Relaxed structures: MgZrSi2O7

One point defect at a time was put into MgZrSi2O7: Si vacancy; Cu interstitial. The perfect cell has 33 atoms. Its lattice was held, and the atoms relaxed.

A neutral Si vacancy in MgZrSi2O7 (C2), 33-atom cell, spin-polarized, relaxed in r2SCAN (VASP):
32
Lattice="-5.455 0 -4.5573 -4.3043 -4.2256 4.6155 -4.3043 4.2256 4.6155" pbc="T T T"
O -6.015 0.887 -2.858
Si -7.235 0.283 -1.907
O -6.759 -1.018 -1.119
O -3.851 -0.137 -1.139
O -7.86 1.408 -0.906
Zr -6.299 -2.639 -0.03
Mg -6.539 2.655 0.128
O -8.302 -2.359 0.356
O -8.356 2.52 1.023
O -4.994 -1.488 1.127
O -5.248 1.177 1.08
O -9.455 -0.1 1.376
O -2.751 0.002 1.381
Si -5.472 -0.187 1.975
O -7.044 -0.36 2.282
Si -8.575 -0.134 2.738
O -4.734 -0.145 3.426
O -11.21 -0.024 3.393
O -5.929 -2.936 3.682
O -8.993 -1.429 3.659
O -8.704 1.182 3.675
O -5.633 2.858 3.656
Zr -4.387 1.487 4.646
Zr -7.755 -2.673 4.664
Mg -7.507 2.547 4.682
Mg -4.72 -1.742 4.905
O -6.598 -1.262 5.649
O -6.251 1.336 5.677
O -10.456 -0.008 5.976
Si -6.659 0.058 6.609
O -8.161 0.219 7.142
Si -9.725 0.012 7.418

A neutral Si vacancy in MgZrSi2O7 (C2), 33-atom cell, spin-polarized, relaxed in PBEsol (VASP):
32
Lattice="-5.4421 0 -4.5744 -4.2896 -4.2308 4.6274 -4.2896 4.2308 4.6274" pbc="T T T"
O -5.937 0.919 -2.836
Si -7.178 0.317 -1.951
O -3.701 -0.084 -1.166
O -6.712 -0.997 -1.129
O -7.859 1.436 -0.947
Zr -6.288 -2.64 -0.013
Mg -6.536 2.653 0.139
O -8.257 -2.306 0.224
O -8.308 2.387 1.039
O -4.979 -1.502 1.13
O -5.253 1.175 1.085
O -9.473 -0.134 1.392
O -2.776 0.002 1.401
Si -5.456 -0.196 1.989
O -7.039 -0.4 2.285
Si -8.57 -0.127 2.752
O -4.722 -0.151 3.448
O -11.186 -0.011 3.41
O -5.915 -2.94 3.705
O -8.987 -1.404 3.712
O -8.691 1.22 3.662
O -5.6 2.842 3.669
Zr -7.758 -2.683 4.678
Zr -4.371 1.475 4.665
Mg -7.484 2.567 4.677
Mg -4.703 -1.778 4.941
O -6.585 -1.28 5.664
O -6.234 1.345 5.687
O -10.438 -0.001 5.981
Si -6.639 0.055 6.616
O -8.147 0.227 7.155
Si -9.717 0.003 7.442

A neutral Cu interstitial in MgZrSi2O7 (C2), 33-atom cell, spin-polarized, relaxed in r2SCAN (VASP):
34
Lattice="-5.455 0 -4.5573 -4.3043 -4.2256 4.6155 -4.3043 4.2256 4.6155" pbc="T T T"
Si -4.422 -0.118 -2.601
O -5.979 -0.23 -2.227
Si -7.54 -0.092 -1.851
O -3.617 -0.289 -1.187
O -7.729 1.271 -0.98
O -7.914 -1.37 -0.894
Mg -6.468 2.594 -0.086
Zr -9.603 1.602 -0.015
Zr -6.698 -2.673 0.064
Mg -9.825 -1.589 0.137
Mg -3.62 -1.801 0.485
O -5.301 1.267 0.947
O -8.523 -2.984 1.119
O -5.52 -1.359 1.145
O -8.333 2.81 1.075
O -2.894 -0.152 1.312
O -9.315 -0.016 1.362
Si -5.574 0.039 1.964
O -7.077 0.284 2.584
Si -8.676 0.033 2.849
Cu -6.725 2.296 2.807
O -11.39 0.007 3.32
O -4.689 -0.004 3.324
O -4.882 3.049 3.349
O -5.55 -2.879 3.707
O -8.928 -1.321 3.683
O -9.091 1.328 3.753
Zr -7.566 -2.674 4.63
O -6.333 -1.187 5.52
O -6.005 1.491 5.488
O -10.413 0.001 5.958
Si -6.484 0.18 6.352
O -8.04 0.718 6.495
Si -9.423 0.253 7.231

A neutral Cu interstitial in MgZrSi2O7 (C2), 33-atom cell, spin-polarized, relaxed in PBEsol (VASP):
34
Lattice="-5.4421 0 -4.5744 -4.2896 -4.2308 4.6274 -4.2896 4.2308 4.6274" pbc="T T T"
Si -4.411 -0.111 -2.638
O -5.963 -0.256 -2.212
Si -7.532 -0.087 -1.846
O -3.578 -0.215 -1.218
O -7.711 1.279 -0.966
O -7.92 -1.38 -0.907
Mg -6.441 2.608 -0.075
Zr -9.588 1.606 -0.008
Zr -6.67 -2.656 0.055
O -5.219 1.295 0.942
O -8.542 -3.001 1.058
O -5.471 -1.346 1.131
O -8.304 2.785 1.091
O -2.888 -0.116 1.307
O -9.332 -0.024 1.365
Si -5.529 0.054 1.957
O -7.057 0.315 2.529
Si -8.653 0.035 2.845
Cu -6.704 2.3 2.829
O -11.332 -0.023 3.343
O -4.67 0.001 3.343
O -4.903 3.058 3.389
O -5.582 -2.856 3.692
O -8.856 -1.348 3.672
O -9.044 1.328 3.776
Zr -7.537 -2.693 4.627
Mg -4.353 -1.602 4.693
Mg -7.874 2.398 5.143
O -6.35 -1.228 5.549
O -5.992 1.483 5.515
O -10.386 -0.009 5.946
Si -6.449 0.158 6.392
O -8.012 0.711 6.545
Si -9.424 0.249 7.245
